Relaxed structures: BiOCl

A uniaxial stress strained BiOCl along [110]. Positive strain is tensile. The atoms and the rest of the lattice relaxed, so that the only stress is the imposed one.

BiOCl (P4/nmm), +1.5% uniaxial strain along [110], relaxed in PBE+D3(BJ) (VASP):
{"group": "Cmme", "cell": {"a": 5.517, "b": 5.609, "c": 7.263}, "sites": [["Bi", "4g", 0, 0.25, 0.1738], ["Cl", "4g", 0, 0.25, 0.6451], ["O", "4a", 0.25, 0, 0]]}

BiOCl (P4/nmm), +3% uniaxial strain along [110], relaxed in PBE+D3(BJ) (VASP):
{"group": "Cmme", "cell": {"a": 5.509, "b": 5.692, "c": 7.2}, "sites": [["Bi", "4g", 0, 0.25, 0.1739], ["Cl", "4g", 0, 0.25, 0.6447], ["O", "4a", 0.25, 0, 0]]}

BiOCl (P4/nmm), +4.5% uniaxial strain along [110], relaxed in PBE+D3(BJ) (VASP):
{"group": "Cmme", "cell": {"a": 5.503, "b": 5.774, "c": 7.139}, "sites": [["Bi", "4g", 0, 0.25, 0.1739], ["Cl", "4g", 0, 0.25, 0.6442], ["O", "4a", 0.25, 0, 0]]}

BiOCl (P4/nmm), +4.5% uniaxial strain along [110], other dimensions held, relaxed in PBE+D3(BJ) (VASP):
{"group": "Cmme", "cell": {"a": 5.526, "b": 5.774, "c": 7.329}, "sites": [["Bi", "4g", 0, 0.25, 0.1699], ["Cl", "4g", 0, 0.25, 0.6496], ["O", "4a", 0.25, 0, 0]]}
